Relaxed structures: Co2AgCu2

In Co2AgCu2, one Ag atom in 7 was replaced by Li or Mg. All runs used one cell of 35 atoms, in which the atoms and the lattice relaxed.

Co2AgCu2 (R-3m), spin-polarized, relaxed in r2SCAN:
{"group": "R-3m", "cell": {"a": 2.604, "c": 31.84}, "sites": [["Ag", "3a", 0, 0, 0], ["Co", "6c", 0, 0, 0.1965], ["Cu", "6c", 0, 0, 0.4061]]}

Li substituting for Ag in Co2AgCu2 (R-3m), 1 in 7, spin-polarized, relaxed in r2SCAN:
{"group": "R-3", "cell": {"a": 6.825, "c": 31.885}, "sites": [["Ag", "18f", 0.0528, 0.2448, 0.6665], ["Co", "6c", 0, 0, 0.1965], ["Co", "18f", 0.0478, 0.2389, 0.8633], ["Co", "18f", 0.0485, 0.238, 0.4702], ["Cu", "6c", 0, 0, 0.4057], ["Cu", "18f", 0.047, 0.2365, 0.0724], ["Cu", "18f", 0.0477, 0.2385, 0.2611], ["Li", "3a", 0, 0, 0]]}

Li substituting for Ag in Co2AgCu2 (R-3m), 1 in 7, spin-polarized, relaxed in PBEsol:
{"group": "R-3", "cell": {"a": 6.782, "c": 31.516}, "sites": [["Ag", "18f", 0.0526, 0.2446, 0.6667], ["Co", "6c", 0, 0, 0.1963], ["Co", "18f", 0.0477, 0.2382, 0.8631], ["Co", "18f", 0.048, 0.2379, 0.4704], ["Cu", "6c", 0, 0, 0.4056], ["Cu", "18f", 0.0472, 0.2365, 0.0723], ["Cu", "18f", 0.0476, 0.2386, 0.261], ["Li", "3a", 0, 0, 0]]}

Mg substituting for Ag in Co2AgCu2 (R-3m), 1 in 7, spin-polarized, relaxed in r2SCAN:
{"group": "R-3", "cell": {"a": 6.869, "c": 31.902}, "sites": [["Ag", "18f", 0.0496, 0.2411, 0.6664], ["Co", "6c", 0, 0, 0.1965], ["Co", "18f", 0.0477, 0.2388, 0.8632], ["Co", "18f", 0.0491, 0.2381, 0.4702], ["Cu", "6c", 0, 0, 0.406], ["Cu", "18f", 0.0471, 0.2378, 0.0729], ["Cu", "18f", 0.0473, 0.238, 0.2609], ["Mg", "3a", 0, 0, 0]]}

Mg substituting for Ag in Co2AgCu2 (R-3m), 1 in 7, spin-polarized, relaxed in PBEsol:
{"group": "R-3", "cell": {"a": 6.821, "c": 31.551}, "sites": [["Ag", "18f", 0.0494, 0.2409, 0.6666], ["Co", "6c", 0, 0, 0.1963], ["Co", "18f", 0.0476, 0.2381, 0.8629], ["Co", "18f", 0.0488, 0.238, 0.4705], ["Cu", "6c", 0, 0, 0.4059], ["Cu", "18f", 0.0471, 0.2382, 0.2607], ["Cu", "18f", 0.0475, 0.2382, 0.073], ["Mg", "3a", 0, 0, 0]]}
